Monoclinic Mo3Mn3IrAu from first principles

This crystal was derived from Mo3Mn3IrPt (Pm; itself made from Mn3Ir by substitution) by replacing Pt by Au.

We optimised the atoms and lattice with plane-wave LDA in VASP, keeping the symmetry. For comparison we relaxed it with the machine-learned potential PET-OMat-S.

Computing times, on virtual CPUs of a shared server
Method | k-points | One run
LDA (VASP) | 7×8×7 | not given
r2SCAN (Quantum ESPRESSO) | 7×8×7 | 8.9 min on 16 CPUs
PET-OMat-S | n/a | under 1 s on 1 CPU
One run is the wall time to compute the 8-atom cell from scratch, at fixed geometry with those k-points, plus any analysis of its bands, orbitals and charges, which differs between methods.

The density of states is a broadened average over interpolated bands, and can be 20% or more from the value at the Fermi level itself. The properties listed below are for a state with no moment on Mn. The formation energy's elemental references include antiferromagnetic fcc Mn.

The crystal is monoclinic (Pm). Its primitive cell in fractional coordinates:
a, b, c = 5.391, 4.217, 5.36 Å; α, β, γ = 90°, 118.99°, 90°
Mn 0.6928 0 0.8414
Mn 0.8402 0.5 0.6929
Mn 0.3098 0.5 0.1517
Mo 0.1655 0 0.324
Mo 0.1539 0 0.8416
Mo 0.833 0.5 0.1376
Ir 0.3413 0.5 0.6704
Au 0.6635 0 0.3405

Property | Method and value
Formation energy (eV/atom) | LDA gives 0.033, PET-OMat-S gives 0.022
Volume per atom (Å³) | LDA gives 13.32, PET-OMat-S gives 13.85
Bulk modulus (GPa) | PET-OMat-S gives 243
Density of states at E_F (states/eV per atom) | LDA gives 1.06

It has no band gap in LDA, and the states at the Fermi level are mainly Mn d and Mo d.

At 0 K, PET-OMat-S finds no imaginary vibration in a supercell of 64 atoms. In LDA it is unstable against its elements.